Relaxed structures: AgLiSb2F12

In AgLiSb2F12 at 5 GPa, every F atom was replaced by H, Cl or Br. Each began in the structure of AgLiSb2F12, and the atoms and the lattice relaxed at 5 GPa within its symmetry.

AgLiSb2Cl12 (R-3m), at 5 GPa, relaxed in PBEsol (VASP):
{"group": "R-3m", "cell": {"a": 6.699, "c": 33.275}, "sites": [["Ag", "3a", 0, 0, 0], ["Cl", "18h", 0.0004, 0.5002, 0.3788], ["Cl", "18h", 0.0018, 0.5009, 0.8729], ["Li", "3b", 0, 0, 0.5], ["Sb", "6c", 0, 0, 0.2466]]}

AgLiSb2Br12 (R-3m), at 5 GPa, relaxed in PBEsol (VASP):
{"group": "R-3m", "cell": {"a": 7.109, "c": 35.154}, "sites": [["Ag", "3a", 0, 0, 0], ["Br", "18h", 0.0011, 0.5006, 0.128], ["Br", "18h", 0.0076, 0.5038, 0.6217], ["Li", "3b", 0, 0, 0.5], ["Sb", "6c", 0, 0, 0.2473]]}
